Relaxed structures: WMo2Ge6

Films of WMo2Ge6 were cut with (001) or (010) faces. Each has the bulk's composition, and bare surfaces. Indices refer to the conventional cell of the ordered crystal (Fmmm). On the tetragonal axes of the simpler crystal in which Mo and W aren't told apart, (001) is of the type {110} and (010) is of the type {001}. The in-plane lattice was held at the bulk's, and all atoms relaxed.

The (001) surface of WMo2Ge6 (Fmmm), 14.0 Å film, relaxed in r2SCAN (VASP):
18
Lattice="4.6972 0 0 -2.3486 4.0939 0 0 0 24.6728" pbc="T T F"
Ge 2.349 1.292 6.408
Ge 0 2.802 6.408
Mo 0 0 6.613
Ge 0 1.348 8.783
Ge 2.349 2.746 8.783
W 2.349 0 8.854
Mo 0 0 11.176
Ge 2.349 1.334 11.163
Ge 0 2.76 11.163
Mo 2.349 0 13.497
Ge 0 1.334 13.51
Ge 2.349 2.76 13.51
W 0 0 15.819
Ge 2.349 1.348 15.89
Ge 0 2.746 15.89
Mo 2.349 0 18.06
Ge 0 1.292 18.264
Ge 2.349 2.802 18.264

The (001) surface of WMo2Ge6 (Fmmm), 14.0 Å film, relaxed in PBEsol (GPAW):
18
Lattice="4.6673 0 0 -2.3336 4.0936 0 0 0 24.6728" pbc="T T F"
Ge 2.334 1.3 6.434
Ge 0 2.793 6.434
Mo 0 0 6.648
Ge 0 1.35 8.806
Ge 2.334 2.744 8.806
W 2.334 0 8.876
Mo 0 0 11.183
Ge 2.334 1.337 11.171
Ge 0 2.757 11.171
Mo 2.334 0 13.49
Ge 0 1.337 13.502
Ge 2.334 2.757 13.502
W 0 0 15.797
Ge 2.334 1.35 15.867
Ge 0 2.744 15.867
Mo 2.334 0 18.025
Ge 0 1.3 18.239
Ge 2.334 2.793 18.239

The (010) surface of WMo2Ge6 (Fmmm), 8.2 Å film, relaxed in r2SCAN (VASP):
18
Lattice="7.4264 -0.0009 0 -1.485 4.4563 0 0 0 19.7461" pbc="T T F"
Ge 0 0 6.487
Ge 4.459 1.486 6.53
Ge 1.482 2.969 6.53
Mo 2.23 0.743 7.886
W -0.742 2.228 7.867
Mo 3.711 3.712 7.886
Ge 0 0 9.144
Ge 4.454 1.484 9.158
Ge 1.487 2.971 9.158
Ge 2.23 0.743 10.588
Ge -0.742 2.228 10.602
Ge 3.712 3.712 10.588
W 0 0 11.879
Mo 4.453 1.484 11.86
Mo 1.488 2.971 11.86
Ge 2.225 0.741 13.216
Ge 3.717 3.714 13.216
Ge -0.742 2.228 13.259

The (010) surface of WMo2Ge6 (Fmmm), 8.2 Å film, relaxed in PBEsol (GPAW):
18
Lattice="7.3818 0 0 -1.4755 4.4279 0 0 0 19.7461" pbc="T T F"
Ge 0 0 6.479
Ge 4.422 1.474 6.512
Ge 1.484 2.954 6.512
Mo 2.218 0.739 7.885
W -0.738 2.214 7.856
Mo 3.689 3.689 7.885
Ge 0 0 9.143
Ge 4.426 1.475 9.155
Ge 1.48 2.953 9.155
Ge 2.218 0.739 10.591
Ge -0.738 2.214 10.604
Ge 3.688 3.689 10.591
W 0 0 11.89
Mo 4.426 1.475 11.861
Mo 1.48 2.953 11.861
Ge 2.222 0.74 13.234
Ge 3.684 3.688 13.234
Ge -0.738 2.214 13.267
